Computed properties of Fe5CoNi2B8 (Pm)

The starting structure is that of FeB (Pnma), with 1/4 of the Fe replaced by Ni and 1/8 of the Fe replaced by Co in one ordered arrangement.

Method
The geometry is from PBEsol (VASP, 520 eV cutoff) under symmetry constraints. Values from the machine-learned potential MACE-MPA-0 and rSCAN (VASP) follow a separate relaxation.

Computing times, on virtual CPUs of a shared server
Method | k-points | One run
PBEsol (VASP) | 7×11×4 | 3.6 min on 16 CPUs
rSCAN (VASP) | 7×11×4 | 12 min on 16 CPUs
MACE-MPA-0 | n/a | under 1 s on 1 CPU
One run is the wall time to compute the 16-atom cell from scratch, at fixed geometry with those k-points, plus any analysis of its bands, orbitals and charges, which differs between methods.

The density of states is a broadened average over interpolated bands, and can be 20% or more from the value at the Fermi level itself. The spins were started parallel, and another order may lie lower.

Structure
The crystal is monoclinic (Pm). Its primitive cell in extended XYZ format, in Å:
16
Lattice="5.2369 0 0 0 -2.9851 0 0.056 0 -7.8641" pbc="T T T"
B 0.209 0 -3.474
B 5.038 -1.493 -0.465
B 2.466 -1.493 -1.471
B 2.808 0 -2.449
B 0.235 0 -7.38
B 5.088 -1.493 -4.415
B 2.479 -1.493 -5.417
B 2.842 0 -6.384
Fe 1.714 -1.493 -3.423
Fe 0.969 0 -5.411
Fe 4.362 -1.493 -6.401
Fe 1.731 -1.493 -7.381
Fe 3.577 0 -4.421
Co 3.554 0 -0.499
Ni 0.925 0 -1.492
Ni 4.345 -1.493 -2.429

Properties
Formation energy (eV/atom): PBEsol gives −0.432, MACE-MPA-0 gives −0.331
Spin moment per atom (μB): PBEsol gives 0.23, rSCAN gives 0.60
Volume per atom (Å³): PBEsol gives 7.68, MACE-MPA-0 gives 7.82
Bulk modulus (GPa): MACE-MPA-0 gives 248
Density of states within 0.4 eV of E_F (states/eV per atom): PBEsol gives 0.63, rSCAN gives 0.47

It has no band gap in PBEsol, and the states at the Fermi level are mainly Fe d.

Stability
At 0 K, MACE-MPA-0 finds no imaginary vibration in a supercell of 64 atoms.